Relaxed structures: Al2NP

In Al2NP, every Al atom was replaced by B, Ga or In. Each began in the structure of Al2NP, and the atoms and the lattice relaxed within its symmetry.

Al2NP (P-6m2), unstable to distortion according to a learned potential, relaxed in rev-vdW-DF2 (Quantum ESPRESSO):
{"group": "P-6m2", "cell": {"a": 3.661, "c": 5.749}, "sites": [["Al", "1c", "1/3", "2/3", 0], ["Al", "1f", "2/3", "1/3", 0.5], ["N", "1b", 0, 0, 0.5], ["P", "1e", "2/3", "1/3", 0]]}

B2NP (P-6m2), unstable to distortion according to a learned potential, relaxed in rev-vdW-DF2 (Quantum ESPRESSO):
{"group": "P-6m2", "cell": {"a": 2.924, "c": 6.621}, "sites": [["B", "1c", "1/3", "2/3", 0], ["B", "1f", "2/3", "1/3", 0.5], ["N", "1b", 0, 0, 0.5], ["P", "1e", "2/3", "1/3", 0]]}

Ga2NP (P-6m2), unstable to distortion according to a learned potential, relaxed in rev-vdW-DF2 (Quantum ESPRESSO):
{"group": "P-6m2", "cell": {"a": 3.658, "c": 6.156}, "sites": [["Ga", "1c", "1/3", "2/3", 0], ["Ga", "1f", "2/3", "1/3", 0.5], ["N", "1b", 0, 0, 0.5], ["P", "1e", "2/3", "1/3", 0]]}

Ga2NP (P-6m2), held on the lattice of Al2NP, relaxed in rev-vdW-DF2 (Quantum ESPRESSO):
{"group": "P-6m2", "cell": {"a": 3.66, "c": 5.753}, "sites": [["Ga", "1c", "1/3", "2/3", 0], ["Ga", "1f", "2/3", "1/3", 0.5], ["N", "1b", 0, 0, 0.5], ["P", "1e", "2/3", "1/3", 0]]}
